Relaxed structures: HfNbPtS6

A uniaxial stress strained HfNbPtS6 along [11-20]. Positive strain is tensile. The atoms and the rest of the lattice relaxed, so that the only stress is the imposed one.

HfNbPtS6 (P3m1), -1% uniaxial strain along [11-20], relaxed in r2SCAN+D3(BJ) (VASP):
{"group": "Cm", "cell": {"a": 6.1, "b": 3.478, "c": 17.007, "beta": 90.29}, "sites": [["Hf", "2a", 0.0003, 0, 0.3376], ["Nb", "2a", 0.4995, 0.5, 0.9932], ["Pt", "2a", 0.0002, 0, 0.6692], ["S", "2a", 0.1662, 0.5, 0.9068], ["S", "2a", 0.1667, 0.5, 0.2503], ["S", "2a", 0.1672, 0.5, 0.5955], ["S", "2a", 0.3329, 0, 0.0795], ["S", "2a", 0.3332, 0, 0.7427], ["S", "2a", 0.3338, 0, 0.4251]]}

HfNbPtS6 (P3m1), -1% uniaxial strain along [11-20], relaxed in rev-vdW-DF2 (VASP):
{"group": "Cm", "cell": {"a": 6.1, "b": 3.479, "c": 16.863, "beta": 90.3}, "sites": [["Hf", "2a", 0.0002, 0, 0.3378], ["Nb", "2a", 0.4996, 0.5, 0.9929], ["Pt", "2a", 0.0001, 0, 0.6693], ["S", "2a", 0.1663, 0.5, 0.9048], ["S", "2a", 0.1667, 0.5, 0.2486], ["S", "2a", 0.1672, 0.5, 0.5939], ["S", "2a", 0.333, 0, 0.081], ["S", "2a", 0.3331, 0, 0.7445], ["S", "2a", 0.3337, 0, 0.4272]]}

HfNbPtS6 (P3m1), +1% uniaxial strain along [11-20], relaxed in r2SCAN+D3(BJ) (VASP):
{"group": "Cm", "cell": {"a": 6.071, "b": 3.548, "c": 16.916, "beta": 90.3}, "sites": [["Hf", "2a", 0.0004, 0, 0.3379], ["Nb", "2a", 0.4994, 0.5, 0.9927], ["Pt", "2a", 0.0002, 0, 0.6694], ["S", "2a", 0.1662, 0.5, 0.0789], ["S", "2a", 0.1666, 0.5, 0.7424], ["S", "2a", 0.1673, 0.5, 0.4252], ["S", "2a", 0.3326, 0, 0.9066], ["S", "2a", 0.3335, 0, 0.2508], ["S", "2a", 0.3338, 0, 0.5961]]}

HfNbPtS6 (P3m1), +1% uniaxial strain along [11-20], relaxed in rev-vdW-DF2 (VASP):
{"group": "Cm", "cell": {"a": 6.072, "b": 3.549, "c": 16.77, "beta": 90.3}, "sites": [["Hf", "2a", 0.0003, 0, 0.3381], ["Nb", "2a", 0.4996, 0.5, 0.9924], ["Pt", "2a", 0.0001, 0, 0.6695], ["S", "2a", 0.1663, 0.5, 0.0802], ["S", "2a", 0.1665, 0.5, 0.7441], ["S", "2a", 0.1671, 0.5, 0.4273], ["S", "2a", 0.3329, 0, 0.9046], ["S", "2a", 0.3334, 0, 0.2491], ["S", "2a", 0.3338, 0, 0.5946]]}

HfNbPtS6 (P3m1), +2% uniaxial strain along [11-20], relaxed in r2SCAN+D3(BJ) (VASP):
{"group": "Cm", "cell": {"a": 6.056, "b": 3.583, "c": 16.868, "beta": 90.61}, "sites": [["Hf", "2a", 0.0007, 0, 0.3381], ["Nb", "2a", 0.4991, 0.5, 0.9925], ["Pt", "2a", 0.0003, 0, 0.6694], ["S", "2a", 0.1659, 0.5, 0.0786], ["S", "2a", 0.1665, 0.5, 0.7422], ["S", "2a", 0.1678, 0.5, 0.4252], ["S", "2a", 0.3322, 0, 0.9065], ["S", "2a", 0.3335, 0, 0.2511], ["S", "2a", 0.3341, 0, 0.5964]]}

HfNbPtS6 (P3m1), +2% uniaxial strain along [11-20], relaxed in rev-vdW-DF2 (VASP):
{"group": "Cm", "cell": {"a": 6.058, "b": 3.584, "c": 16.722, "beta": 90.59}, "sites": [["Hf", "2a", 0.0007, 0, 0.3383], ["Nb", "2a", 0.4992, 0.5, 0.9922], ["Pt", "2a", 0.0002, 0, 0.6696], ["S", "2a", 0.1659, 0.5, 0.0799], ["S", "2a", 0.1663, 0.5, 0.744], ["S", "2a", 0.1678, 0.5, 0.4273], ["S", "2a", 0.3322, 0, 0.9044], ["S", "2a", 0.3337, 0, 0.2494], ["S", "2a", 0.3341, 0, 0.5949]]}

HfNbPtS6 (P3m1), +2% uniaxial strain along [11-20], other dimensions held, relaxed in r2SCAN+D3(BJ) (VASP):
{"group": "Cm", "cell": {"a": 6.085, "b": 3.583, "c": 16.961, "beta": 90.0}, "sites": [["Hf", "2a", 0.0013, 0, 0.662], ["Nb", "2a", 0.4981, 0.5, 0.0075], ["Pt", "2a", 0.0006, 0, 0.3305], ["S", "2a", 0.163, 0.5, 0.922], ["S", "2a", 0.1653, 0.5, 0.2583], ["S", "2a", 0.1665, 0.5, 0.5755], ["S", "2a", 0.3331, 0, 0.0929], ["S", "2a", 0.3359, 0, 0.4029], ["S", "2a", 0.3362, 0, 0.7484]]}

HfNbPtS6 (P3m1), +2% uniaxial strain along [11-20], other dimensions held, relaxed in rev-vdW-DF2 (VASP):
{"group": "Cm", "cell": {"a": 6.086, "b": 3.584, "c": 16.817, "beta": 90.0}, "sites": [["Hf", "2a", 0.0007, 0, 0.6618], ["Nb", "2a", 0.4983, 0.5, 0.0078], ["Pt", "2a", 0.001, 0, 0.3304], ["S", "2a", 0.1632, 0.5, 0.9207], ["S", "2a", 0.1656, 0.5, 0.2566], ["S", "2a", 0.1658, 0.5, 0.5734], ["S", "2a", 0.3333, 0, 0.0949], ["S", "2a", 0.3357, 0, 0.75], ["S", "2a", 0.3364, 0, 0.4044]]}
